Relaxed structures: Hg5ZnSeTe5

In Hg5ZnSeTe5, one Te atom in 15 (site 4 of 5) was replaced by As, Sb or Bi. All runs used one cell of 36 atoms, in which the atoms and the lattice relaxed.

As substituting for Te (site 4 of 5) in Hg5ZnSeTe5 (P1), 1 in 15, relaxed in r2SCAN:
36
Lattice="2.0632 4.5009 -8.7997 7.865 2.2467 8.8278 9.9275 -6.7466 0.0324" pbc="T T T"
Hg 8.407 -0.009 -7.262
Te 12.975 -2.204 -6.179
Hg 4.656 2.274 -5.814
Se 9.361 0.001 -4.731
Hg 10.815 -2.291 -4.361
Hg 10.81 2.294 -4.358
Te 5.705 2.277 -3.199
As 15.532 0 -3.119
Hg 7.353 0.001 -2.963
Hg 7.182 4.74 -2.991
Te 2.265 -0.001 -1.866
Te 12.227 -2.239 -1.845
Te 12.229 2.245 -1.846
Zn 13.723 0.003 -1.487
Zn 3.697 2.242 -1.46
Te 8.395 -4.482 -0.409
Te 8.4 4.483 -0.396
Te 8.409 0.002 -0.338
Hg 10.085 -2.253 -0.051
Hg 0.098 0.003 -0.072
Hg 10.091 2.253 -0.046
Te 4.657 -2.256 1.038
Te 14.592 -0.004 1.056
Te 4.597 2.26 1.068
Hg 6.281 0.034 1.546
Hg 16.26 -2.274 1.561
Te 10.913 -2.294 2.626
Te 10.895 2.251 2.641
Hg 12.523 -0.02 2.996
Hg 12.624 -4.502 3.273
Se 17.157 -2.255 4.12
Se 7.223 0.002 4.092
Hg 8.702 2.245 4.443
Te 13.571 -0.026 5.613
Hg 15.042 -2.489 5.821
Zn 11.57 0.007 7.359

As substituting for Te (site 4 of 5) in Hg5ZnSeTe5 (P1), 1 in 15, relaxed in PBEsol:
36
Lattice="2.0469 4.4612 -8.7179 7.7932 2.2258 8.7429 9.8397 -6.6864 0.0303" pbc="T T T"
Hg 8.325 -0.008 -7.194
Te 12.865 -2.183 -6.12
Hg 4.616 2.252 -5.764
Se 9.279 0.002 -4.69
Hg 10.72 -2.265 -4.321
Hg 10.716 2.27 -4.318
Te 5.656 2.257 -3.173
As 15.408 0 -3.103
Hg 7.13 4.68 -2.959
Hg 7.286 0 -2.937
Te 2.24 0 -1.852
Te 12.114 -2.217 -1.831
Te 12.116 2.222 -1.832
Zn 13.602 0.002 -1.485
Zn 3.66 2.223 -1.449
Te 8.318 -4.442 -0.401
Te 8.322 4.446 -0.39
Te 8.332 0.001 -0.337
Hg 0.098 0.003 -0.066
Hg 9.991 -2.233 -0.047
Hg 9.992 2.234 -0.047
Te 4.615 -2.234 1.028
Te 14.461 -0.005 1.042
Te 4.562 2.239 1.056
Hg 16.11 -2.249 1.549
Hg 6.228 0.03 1.534
Te 10.819 -2.276 2.603
Te 10.8 2.229 2.613
Hg 12.413 -0.02 2.963
Hg 12.513 -4.462 3.218
Se 17.007 -2.234 4.078
Se 7.162 0.002 4.052
Hg 8.628 2.225 4.397
Te 13.45 -0.029 5.557
Hg 14.92 -2.451 5.772
Zn 11.459 0.006 7.285

Sb substituting for Te (site 4 of 5) in Hg5ZnSeTe5 (P1), 1 in 15, relaxed in r2SCAN:
36
Lattice="2.0898 4.5431 -8.8512 7.8389 2.2481 8.8396 9.9363 -6.8025 0.0086" pbc="T T T"
Hg 8.399 -0.004 -7.333
Te 12.999 -2.226 -6.268
Hg 4.649 2.297 -5.873
Se 9.365 -0.001 -4.786
Hg 10.871 -2.249 -4.411
Hg 10.854 2.259 -4.398
Te 5.705 2.284 -3.255
Sb 15.556 -0.003 -3.176
Hg 7.3 4.672 -3.072
Hg 7.354 0.008 -3.015
Te 12.205 -2.277 -1.861
Te 2.275 -0.001 -1.876
Te 12.204 2.266 -1.855
Zn 3.703 2.257 -1.503
Zn 13.622 -0.004 -1.417
Te 8.398 -4.527 -0.403
Te 8.401 0.002 -0.382
Te 8.406 4.512 -0.416
Hg 10.046 -2.262 -0.077
Hg 10.058 2.262 -0.051
Te 4.648 -2.274 1.044
Te 4.641 2.269 1.007
Te 14.561 -0.018 1.084
Hg 16.253 -2.28 1.506
Hg 6.283 0.007 1.525
Te 10.9 -2.321 2.598
Te 10.896 2.25 2.627
Hg 12.481 -0.041 3.031
Hg 12.628 -4.544 3.099
Se 17.221 -2.26 4.054
Se 7.279 -0.031 4.058
Hg 8.704 2.253 4.433
Te 13.553 -0.035 5.632
Hg 15.16 -2.422 5.767
Zn 11.542 -0.01 7.378
Hg 7.926 2.25 8.738

Sb substituting for Te (site 4 of 5) in Hg5ZnSeTe5 (P1), 1 in 15, relaxed in PBEsol:
36
Lattice="2.0726 4.5027 -8.7704 7.7666 2.232 8.7591 9.8404 -6.7365 0.008" pbc="T T T"
Hg 8.318 0.001 -7.258
Te 12.876 -2.2 -6.212
Hg 4.611 2.279 -5.826
Se 9.283 0.004 -4.743
Hg 10.764 -2.234 -4.373
Hg 10.751 2.249 -4.361
Sb 15.422 0.002 -3.156
Te 5.653 2.264 -3.23
Hg 7.291 0.011 -2.985
Hg 7.241 4.606 -3.027
Te 2.249 0.001 -1.863
Te 12.085 -2.248 -1.849
Te 12.088 2.25 -1.844
Zn 3.665 2.242 -1.491
Zn 13.496 0.001 -1.414
Te 8.315 -4.482 -0.393
Te 8.323 0.005 -0.377
Te 8.326 4.476 -0.407
Hg 9.951 -2.241 -0.068
Hg 9.962 2.244 -0.05
Te 4.607 -2.25 1.033
Te 4.598 2.252 0.999
Te 14.429 -0.009 1.069
Hg 16.094 -2.252 1.501
Hg 6.225 0.011 1.512
Te 10.803 -2.29 2.578
Te 10.799 2.237 2.602
Hg 12.374 -0.03 2.996
Hg 12.497 -4.499 3.056
Se 17.055 -2.235 4.02
Se 7.208 -0.023 4.02
Hg 8.628 2.237 4.391
Te 13.429 -0.025 5.577
Hg 15.018 -2.373 5.735
Zn 11.429 -0.005 7.306
Hg 7.853 2.233 8.662

Bi substituting for Te (site 4 of 5) in Hg5ZnSeTe5 (P1), 1 in 15, relaxed in r2SCAN:
36
Lattice="2.131 4.5593 -8.9004 7.8325 2.2082 8.8262 9.9864 -6.8011 -0.0125" pbc="T T T"
Te 6.787 2.28 -7.856
Hg 8.444 0.007 -7.4
Te 13.11 -2.191 -6.306
Hg 4.693 2.311 -5.914
Se 9.395 -0.01 -4.842
Hg 10.953 -2.207 -4.47
Hg 10.923 2.211 -4.463
Te 5.742 2.312 -3.294
Bi 15.593 0 -3.193
Hg 7.424 4.677 -3.167
Hg 7.366 0.023 -3.067
Te 12.236 -2.306 -1.896
Te 2.296 -0.004 -1.875
Te 12.235 2.252 -1.903
Zn 3.733 2.25 -1.541
Zn 13.574 -0.027 -1.374
Te 8.452 4.51 -0.465
Te 8.405 -4.571 -0.432
Te 8.431 -0.015 -0.436
Hg 10.046 -2.298 -0.128
Hg 0.122 0.014 -0.067
Hg 10.081 2.251 -0.093
Te 4.686 2.249 0.96
Te 14.592 -0.054 1.076
Hg 16.334 -2.292 1.413
Hg 6.326 -0.019 1.485
Te 10.908 -2.342 2.552
Te 10.924 2.234 2.586
Hg 12.722 -4.497 3.007
Hg 12.487 -0.061 3.017
Se 17.334 -2.285 3.96
Se 7.335 -0.068 4.012
Hg 8.748 2.214 4.417
Hg 15.293 -2.41 5.648
Te 13.573 -0.086 5.609
Zn 11.559 -0.054 7.364

Bi substituting for Te (site 4 of 5) in Hg5ZnSeTe5 (P1), 1 in 15, relaxed in PBEsol:
36
Lattice="2.1057 4.5166 -8.8153 7.7586 2.2167 8.7613 9.8665 -6.7364 -0.0122" pbc="T T T"
Hg 8.353 0.015 -7.313
Te 12.943 -2.175 -6.257
Hg 4.637 2.286 -5.876
Se 9.305 0.008 -4.79
Hg 10.818 -2.201 -4.428
Hg 10.796 2.233 -4.418
Te 5.669 2.275 -3.273
Bi 15.445 0.004 -3.16
Hg 7.339 4.568 -3.096
Hg 7.307 0.019 -3.024
Te 12.093 -2.262 -1.881
Te 2.261 0.004 -1.867
Te 12.104 2.259 -1.885
Zn 3.683 2.244 -1.526
Zn 13.438 -0.006 -1.37
Te 8.316 -4.502 -0.412
Te 8.344 0 -0.415
Te 8.353 4.492 -0.44
Hg 9.956 -2.261 -0.09
Hg 0.107 0.013 -0.079
Hg 9.973 2.249 -0.084
Te 4.609 -2.251 1.03
Te 4.633 2.248 0.955
Te 14.446 -0.016 1.069
Hg 16.139 -2.25 1.44
Hg 6.249 -0.002 1.477
Te 10.811 -2.303 2.557
Te 10.81 2.234 2.571
Hg 12.566 -4.482 2.983
Hg 12.373 -0.037 2.987
Se 17.124 -2.235 3.954
Se 7.245 -0.034 3.982
Hg 8.655 2.228 4.385
Te 13.431 -0.039 5.567
Hg 15.104 -2.336 5.662
Zn 11.434 -0.02 7.305
